Relaxed structures: CuBS2

Biaxial strain was applied to CuBS2 in the (001) plane. Positive strain is tensile. Indices refer to the conventional cell of the ordered crystal (I-42d). The atoms and the rest of the lattice relaxed, so that the only stress is the imposed one.

CuBS2 (I-42d), -2.4% biaxial strain in the (001) plane, relaxed in PBEsol (VASP):
{"group": "I-42d", "cell": {"a": 4.827, "c": 9.241}, "sites": [["B", "4b", 0, 0, 0.5], ["Cu", "4a", 0, 0, 0], ["S", "8d", 0.1999, 0.25, 0.625]]}

CuBS2 (I-42d), -1.2% biaxial strain in the (001) plane, relaxed in PBEsol (VASP):
{"group": "I-42d", "cell": {"a": 4.887, "c": 9.128}, "sites": [["B", "4b", 0, 0, 0.5], ["Cu", "4a", 0, 0, 0], ["S", "8d", 0.199, 0.25, 0.625]]}

CuBS2 (I-42d), +1.2% biaxial strain in the (001) plane, relaxed in PBEsol (VASP):
{"group": "I-42d", "cell": {"a": 5.005, "c": 8.893}, "sites": [["B", "4b", 0, 0, 0.5], ["Cu", "4a", 0, 0, 0], ["S", "8d", 0.197, 0.25, 0.625]]}

CuBS2 (I-42d), +2.4% biaxial strain in the (001) plane, relaxed in PBEsol (VASP):
{"group": "I-42d", "cell": {"a": 5.065, "c": 8.772}, "sites": [["B", "4b", 0, 0, 0.5], ["Cu", "4a", 0, 0, 0], ["S", "8d", 0.1958, 0.25, 0.625]]}

CuBS2 (I-42d), +2.4% biaxial strain in the (001) plane, other dimensions held, relaxed in PBEsol (VASP):
{"group": "I-42d", "cell": {"a": 5.065, "c": 9.012}, "sites": [["B", "4b", 0, 0, 0.5], ["Cu", "4a", 0, 0, 0], ["S", "8d", 0.1961, 0.25, 0.625]]}
